Magnetic moments of Li6MnB4O10 (P-1)

The starting structure is that of Li6CuB4O10 (P-1), with Cu replaced by Mn.

VASP relaxed the atoms and the lattice in PBE+U, with PBE PAW potentials (Li_sv, B, O, Mn_pv), a 520 eV cutoff, Gaussian smearing of 0.05 eV, U = 3.9 eV on Mn d and 7×4×3 k-points along the computed cell's own vectors. r2SCAN was run once at that geometry, with no U, from the same starting spins. The spins are collinear and spin–orbit coupling is left out, so no moment has an orbital part. An atom's moment is the part within a sphere round it, so the atoms' moments needn't add up to the cell's. In a test, such moments on V to Ni lay typically 0.2 to 0.4 μB from measured ordered moments.

Computing times, on virtual CPUs of a shared Intel Xeon server
Method | k-points | Work | Runs | Total CPU time
PBE+U (VASP) | 7×4×3 | 1 cell of 21 atoms, relaxed | 2 | 25 min
r2SCAN (VASP) | 7×4×3 | 1 cell of 21 atoms, fixed geometry | 1 | 49 min
A total includes any relaxation, mostly from another method's geometry, and further runs for band edges, spin states, other properties or references, whose cells and meshes can differ.

The PBE+U formation energy is against the pure elements, each relaxed by the same method but with no U on Mn. It includes the fitted corrections of Wang et al. (2021) that the Materials Project uses: −0.687 eV for each O and −1.668 eV for each Mn. In a test on known compounds, such values lay typically 0.05 eV per atom from measured enthalpies, and over 0.18 in one case of ten. It doesn't show whether the crystal is stable against other compounds.

The crystal is triclinic, P-1 (No. 2), with a = 3.342 Å, b = 6.731 Å, c = 9.406 Å, α = 100.7°, β = 90.1°, γ = 93.2°. These and the sites are of the conventional cell, and the computed one has 21 atoms.

Element | Site | Position | Spin moment in PBE+U (μB) | Spin moment in r2SCAN (μB)
Li | 2i | 0.4121, 0.2105, 0.5363 | 0.00 | 0.00
Li | 2i | 0.0363, 0.5178, 0.3519 | 0.00 | 0.00
Li | 2i | 0.4982, 0.3506, 0.1298 | 0.00 | 0.00
B | 2i | 0.4298, 0.2127, 0.7910 | 0.01 | 0.01
B | 2i | 0.8680, 0.1560, 0.3200 | 0.00 | 0.00
O | 2i | 0.5134, 0.8079, 0.0689 | 0.03 | 0.05
O | 2i | 0.9837, 0.2196, 0.1953 | 0.02 | 0.03
O | 2i | 0.3292, 0.0369, 0.6798 | 0.00 | 0.00
O | 2i | 0.5373, 0.6120, 0.2630 | 0.00 | 0.00
O | 2i | 0.0776, 0.7210, 0.5473 | 0.00 | 0.00
Mn | 1a | 0, 0, 0 | 4.63 | 4.56

Net spin moment of the 21-atom cell: PBE+U gives 5.00 μB, r2SCAN gives 5.00 μB
Formation energy: PBE+U gives −2.627 eV/atom
Volume: PBE+U gives 9.88 Å³ per atom

In PBE+U the state given has parallel spins, and a gap at the computed k-points. Its spins started with sizes of 5 μB on Mn. The crystal was relaxed from a start with parallel spins. No other order was tried, so the true one is left open. The relaxation kept the symmetry of the atoms and their starting spins. Any distortions of under 0.02 Å were then averaged out.